Relaxed structures: Ga3AlO6

A uniaxial stress strained Ga3AlO6 along [001]. Positive strain is tensile. Indices refer to the conventional cell of the ordered crystal (Cm). The atoms and the rest of the lattice relaxed, so that the only stress is the imposed one.

Ga3AlO6 (Cm), -0.75% uniaxial strain along [001], relaxed in PBE (VASP):
{"group": "Cm", "cell": {"a": 12.422, "b": 3.056, "c": 5.782, "beta": 103.21}, "sites": [["Al", "2a", 0.4118, 0.5, 0.2076], ["Ga", "2a", 0.0885, 0, 0.7944], ["Ga", "2a", 0.1573, 0.5, 0.3146], ["Ga", "2a", 0.342, 0, 0.6873], ["O", "2a", 0.0035, 0.5, 0.7398], ["O", "2a", 0.1629, 0, 0.1086], ["O", "2a", 0.1744, 0, 0.5648], ["O", "2a", 0.3286, 0.5, 0.4292], ["O", "2a", 0.3409, 0.5, 0.9016], ["O", "2a", 0.4902, 0, 0.2522]]}

Ga3AlO6 (Cm), +0.75% uniaxial strain along [001], relaxed in PBE (VASP):
{"group": "Cm", "cell": {"a": 12.331, "b": 3.057, "c": 5.869, "beta": 103.74}, "sites": [["Al", "2a", 0.4099, 0.5, 0.2059], ["Ga", "2a", 0.0908, 0, 0.7963], ["Ga", "2a", 0.1568, 0.5, 0.3148], ["Ga", "2a", 0.3425, 0, 0.687], ["O", "2a", 0.0048, 0.5, 0.7404], ["O", "2a", 0.1629, 0, 0.1104], ["O", "2a", 0.174, 0, 0.5641], ["O", "2a", 0.3288, 0.5, 0.4294], ["O", "2a", 0.3405, 0.5, 0.9001], ["O", "2a", 0.489, 0, 0.2516]]}

Ga3AlO6 (Cm), +1.5% uniaxial strain along [001], relaxed in PBE (VASP):
{"group": "Cm", "cell": {"a": 12.285, "b": 3.058, "c": 5.913, "beta": 103.99}, "sites": [["Al", "2a", 0.4089, 0.5, 0.2051], ["Ga", "2a", 0.0919, 0, 0.7972], ["Ga", "2a", 0.1565, 0.5, 0.3149], ["Ga", "2a", 0.3428, 0, 0.6869], ["O", "2a", 0.0055, 0.5, 0.7409], ["O", "2a", 0.163, 0, 0.1112], ["O", "2a", 0.1738, 0, 0.5637], ["O", "2a", 0.3289, 0.5, 0.4295], ["O", "2a", 0.3403, 0.5, 0.8994], ["O", "2a", 0.4884, 0, 0.2512]]}

Ga3AlO6 (Cm), +1.5% uniaxial strain along [001], other dimensions held, relaxed in PBE (VASP):
{"group": "Cm", "cell": {"a": 12.387, "b": 3.056, "c": 5.913, "beta": 103.67}, "sites": [["Al", "2a", 0.0904, 0, 0.7947], ["Ga", "2a", 0.1572, 0.5, 0.3134], ["Ga", "2a", 0.3434, 0, 0.6846], ["Ga", "2a", 0.4089, 0.5, 0.2031], ["O", "2a", 0.0113, 0.5, 0.7482], ["O", "2a", 0.1586, 0, 0.1001], ["O", "2a", 0.1714, 0, 0.5714], ["O", "2a", 0.3257, 0.5, 0.4351], ["O", "2a", 0.3381, 0.5, 0.8893], ["O", "2a", 0.4949, 0, 0.2599]]}
